Relaxed structures: InP

One point defect at a time was put into InP: In vacancy; P-on-In antisite; O interstitial. The perfect cell has 36 atoms. Its lattice was held, and the atoms relaxed.

A neutral In vacancy in InP (P63mc), 36-atom cell, spin-polarized, relaxed in PBE (VASP):
{"group": "R3m", "cell": {"a": 12.617, "c": 20.701}, "sites": [["In", "3a", 0, 0, 0.0537], ["In", "3a", 0, 0, 0.3893], ["In", "9b", 0.2217, 0.1109, 0.5566], ["In", "9b", 0.2217, 0.1109, 0.8841], ["In", "9b", 0.222, 0.111, 0.2216], ["In", "18c", 0.0052, 0.3373, 0.389], ["P", "3a", 0, 0, 0.2641], ["P", "3a", 0, 0, 0.5983], ["P", "3a", 0, 0, 0.9292], ["P", "9b", 0.2086, 0.1043, 0.7601], ["P", "9b", 0.222, 0.111, 0.0966], ["P", "9b", 0.2221, 0.4442, 0.0974], ["P", "18c", 0, 0.3321, 0.9301]]}

A neutral P-on-In antisite in InP (P63mc), 36-atom cell, relaxed in PBE (VASP):
{"group": "R3m", "cell": {"a": 12.617, "c": 20.701}, "sites": [["In", "3a", 0, 0, 0.0537], ["In", "3a", 0, 0, 0.3889], ["In", "9b", 0.2204, 0.1102, 0.8851], ["In", "9b", 0.2213, 0.1106, 0.2212], ["In", "9b", 0.2222, 0.4443, 0.2248], ["In", "18c", 0, 0.3327, 0.0545], ["P", "3a", 0, 0, 0.264], ["P", "3a", 0, 0, 0.6065], ["P", "3a", 0, 0, 0.7219], ["P", "3a", 0, 0, 0.9288], ["P", "9b", 0.2127, 0.1063, 0.7584], ["P", "9b", 0.2211, 0.1106, 0.4321], ["P", "9b", 0.2215, 0.1107, 0.0964], ["P", "18c", 0.0003, 0.3315, 0.9292]]}

A neutral O interstitial in InP (P63mc), 36-atom cell, relaxed in PBE (VASP):
37
Lattice="-6.3085 -3.6422 6.9005 0 7.2845 6.9005 -6.3085 3.6422 -6.9005" pbc="T T T"
P -8.372 2.425 -4.375
P -6.273 6.009 -4.332
P -4.207 2.499 -3.987
P -10.514 1.272 -1.081
P -6.369 8.432 -0.975
P -8.404 4.814 -0.864
P -6.315 1.212 -0.83
P -2.096 1.213 -0.832
P -4.205 4.881 -0.697
In -8.454 2.367 -0.012
In -4.205 2.412 0.043
In -6.34 6.068 0.031
O -10.523 -0.659 1.401
P -6.347 -1.218 2.526
P -8.446 2.367 2.569
P -4.205 2.401 2.619
P -10.514 6.05 2.552
P -6.308 6.07 2.593
P -2.103 6.071 2.593
In -6.326 1.19 3.448
In -2.085 1.19 3.448
In -8.39 4.801 3.351
In -4.205 4.842 3.444
In -6.337 8.474 3.501
In -10.514 1.29 3.669
P -8.351 4.79 5.927
P -6.315 1.172 6.036
P -4.205 4.844 6.029
In -10.515 6.056 6.305
In -6.265 -1.275 6.888
In -8.379 2.426 6.932
In -4.205 2.4 6.862
In -6.323 6.065 6.86
In -2.087 6.066 6.859
In -4.205 4.897 10.173
In -6.33 1.158 10.251
In -8.384 4.833 10.399
